Relaxed structures: FeCu2Al4

In FeCu2Al4, every Al atom was replaced by Zn, Ga, In or Sn. Each began in the structure of FeCu2Al4, and the atoms and the lattice relaxed within its symmetry.

FeCu2Al4 (I4/mmm), relaxed in HSE03:
{"group": "I4/mmm", "cell": {"a": 4.044, "c": 11.83}, "sites": [["Al", "8g", 0, 0.5, 0.1106], ["Cu", "4e", 0, 0, 0.2382], ["Fe", "2a", 0, 0, 0]]}

FeCu2Zn4 (I4/mmm), spin-polarized, relaxed in PBEsol:
{"group": "I4/mmm", "cell": {"a": 4.104, "c": 11.245}, "sites": [["Cu", "4e", 0, 0, 0.2408], ["Fe", "2a", 0, 0, 0], ["Zn", "8g", 0, 0.5, 0.1171]]}

FeCu2Ga4 (I4/mmm), relaxed in PBEsol:
{"group": "I4/mmm", "cell": {"a": 4.014, "c": 11.927}, "sites": [["Cu", "4e", 0, 0, 0.2384], ["Fe", "2a", 0, 0, 0], ["Ga", "8g", 0, 0.5, 0.112]]}

FeCu2Ga4 (I4/mmm), relaxed in r2SCAN+rVV10 (doubtful: a missing or small moment may come from starting with too little spin, or none):
{"group": "I4/mmm", "cell": {"a": 4.012, "c": 11.912}, "sites": [["Cu", "4e", 0, 0, 0.2385], ["Fe", "2a", 0, 0, 0], ["Ga", "8g", 0, 0.5, 0.112]]}

FeCu2In4 (I4/mmm), spin-polarized, not the ground state, relaxed in PBEsol:
{"group": "I4/mmm", "cell": {"a": 4.426, "c": 12.621}, "sites": [["Cu", "4e", 0, 0, 0.2409], ["Fe", "2a", 0, 0, 0], ["In", "8g", 0, 0.5, 0.1177]]}

FeCu2In4 (I4/mmm), spin-polarized, not the ground state, relaxed in r2SCAN+rVV10:
{"group": "I4/mmm", "cell": {"a": 4.469, "c": 12.641}, "sites": [["Cu", "4e", 0, 0, 0.2454], ["Fe", "2a", 0, 0, 0], ["In", "8g", 0, 0.5, 0.12]]}

FeCu2In4 (I4/mmm), spin-polarized, not the ground state, relaxed in HSE06:
{"group": "I4/mmm", "cell": {"a": 4.524, "c": 12.936}, "sites": [["Cu", "4e", 0, 0, 0.2463], ["Fe", "2a", 0, 0, 0], ["In", "8g", 0, 0.5, 0.1198]]}

FeCu2Sn4 (I4/mmm), unstable to distortion according to a learned potential, relaxed in PBEsol:
{"group": "I4/mmm", "cell": {"a": 4.576, "c": 12.283}, "sites": [["Cu", "4e", 0, 0, 0.2507], ["Fe", "2a", 0, 0, 0], ["Sn", "8g", 0, 0.5, 0.1191]]}

FeCu2Sn4 (I4/mmm), unstable to distortion according to a learned potential, relaxed in r2SCAN+rVV10:
{"group": "I4/mmm", "cell": {"a": 4.577, "c": 12.3}, "sites": [["Cu", "4e", 0, 0, 0.2523], ["Fe", "2a", 0, 0, 0], ["Sn", "8g", 0, 0.5, 0.1191]]}

FeCu2Sn4 (I4/mmm), unstable to distortion according to a learned potential, relaxed in HSE03:
{"group": "I4/mmm", "cell": {"a": 4.591, "c": 12.547}, "sites": [["Cu", "4e", 0, 0, 0.2545], ["Fe", "2a", 0, 0, 0], ["Sn", "8g", 0, 0.5, 0.1179]]}

FeCu2Sn4 (I4/mmm), unstable to distortion according to a learned potential, relaxed in HSE06:
{"group": "I4/mmm", "cell": {"a": 4.585, "c": 12.515}, "sites": [["Cu", "4e", 0, 0, 0.2541], ["Fe", "2a", 0, 0, 0], ["Sn", "8g", 0, 0.5, 0.1179]]}

FeCu2Ga4 (I4/mmm), held on the lattice of FeCu2Al4, spin-polarized, relaxed in r2SCAN:
{"group": "I4/mmm", "cell": {"a": 4.056, "c": 11.672}, "sites": [["Cu", "4e", 0, 0, 0.2445], ["Fe", "2a", 0, 0, 0], ["Ga", "8g", 0, 0.5, 0.1154]]}

FeCu2Ga4 (I4/mmm), held on the lattice of FeCu2Al4, spin-polarized, relaxed in PBEsol:
{"group": "I4/mmm", "cell": {"a": 4.046, "c": 11.682}, "sites": [["Cu", "4e", 0, 0, 0.2385], ["Fe", "2a", 0, 0, 0], ["Ga", "8g", 0, 0.5, 0.1126]]}

FeCu2Ga4 (I4/mmm), held on the lattice of FeCu2Al4, spin-polarized, relaxed in r2SCAN+rVV10:
{"group": "I4/mmm", "cell": {"a": 4.047, "c": 11.651}, "sites": [["Cu", "4e", 0, 0, 0.2444], ["Fe", "2a", 0, 0, 0], ["Ga", "8g", 0, 0.5, 0.1155]]}

FeCu2Ga4 (I4/mmm), held on the lattice of FeCu2Al4, spin-polarized, relaxed in HSE06:
{"group": "I4/mmm", "cell": {"a": 4.04, "c": 11.825}, "sites": [["Cu", "4e", 0, 0, 0.2467], ["Fe", "2a", 0, 0, 0], ["Ga", "8g", 0, 0.5, 0.1158]]}
